Relaxed structures: BiOF

Hydrostatic pressure was applied to BiOF. The atoms and the lattice relaxed at each pressure.

BiOF (R-3m), relaxed in HSE06 (VASP):
{"group": "R-3m", "cell": {"a": 3.983, "c": 20.419}, "sites": [["Bi", "6c", 0, 0, 0.2376], ["F", "6c", 0, 0, 0.3818], ["O", "6c", 0, 0, 0.1296]]}

BiOF (R-3m), at 3 GPa, relaxed in HSE06 (VASP):
{"group": "R-3m", "cell": {"a": 3.95, "c": 20.011}, "sites": [["Bi", "6c", 0, 0, 0.2391], ["F", "6c", 0, 0, 0.3785], ["O", "6c", 0, 0, 0.1283]]}

BiOF (R-3m), at 3 GPa, relaxed in PBEsol (VASP):
{"group": "R-3m", "cell": {"a": 3.934, "c": 19.891}, "sites": [["Bi", "6c", 0, 0, 0.2403], ["F", "6c", 0, 0, 0.3759], ["O", "6c", 0, 0, 0.1271]]}

BiOF (R-3m), at 3 GPa, relaxed in r2SCAN (VASP):
{"group": "R-3m", "cell": {"a": 3.953, "c": 19.939}, "sites": [["Bi", "6c", 0, 0, 0.24], ["F", "6c", 0, 0, 0.3766], ["O", "6c", 0, 0, 0.1274]]}

BiOF (R-3m), at 6 GPa, relaxed in HSE06 (VASP):
{"group": "R-3m", "cell": {"a": 3.921, "c": 19.776}, "sites": [["Bi", "6c", 0, 0, 0.2399], ["F", "6c", 0, 0, 0.3768], ["O", "6c", 0, 0, 0.1276]]}

BiOF (R-3m), at 6 GPa, relaxed in PBEsol (VASP):
{"group": "R-3m", "cell": {"a": 3.907, "c": 19.695}, "sites": [["Bi", "6c", 0, 0, 0.2409], ["F", "6c", 0, 0, 0.3746], ["O", "6c", 0, 0, 0.1265]]}

BiOF (R-3m), at 6 GPa, relaxed in r2SCAN (VASP):
{"group": "R-3m", "cell": {"a": 3.924, "c": 19.751}, "sites": [["Bi", "6c", 0, 0, 0.2406], ["F", "6c", 0, 0, 0.3753], ["O", "6c", 0, 0, 0.1269]]}

BiOF (R-3m), at 9 GPa, relaxed in HSE06 (VASP):
{"group": "R-3m", "cell": {"a": 3.894, "c": 19.605}, "sites": [["Bi", "6c", 0, 0, 0.2404], ["F", "6c", 0, 0, 0.3757], ["O", "6c", 0, 0, 0.1271]]}

BiOF (R-3m), at 9 GPa, relaxed in PBEsol (VASP):
{"group": "R-3m", "cell": {"a": 3.881, "c": 19.543}, "sites": [["Bi", "6c", 0, 0, 0.2413], ["F", "6c", 0, 0, 0.3738], ["O", "6c", 0, 0, 0.1261]]}

BiOF (R-3m), at 9 GPa, relaxed in r2SCAN (VASP):
{"group": "R-3m", "cell": {"a": 3.898, "c": 19.601}, "sites": [["Bi", "6c", 0, 0, 0.241], ["F", "6c", 0, 0, 0.3744], ["O", "6c", 0, 0, 0.1264]]}
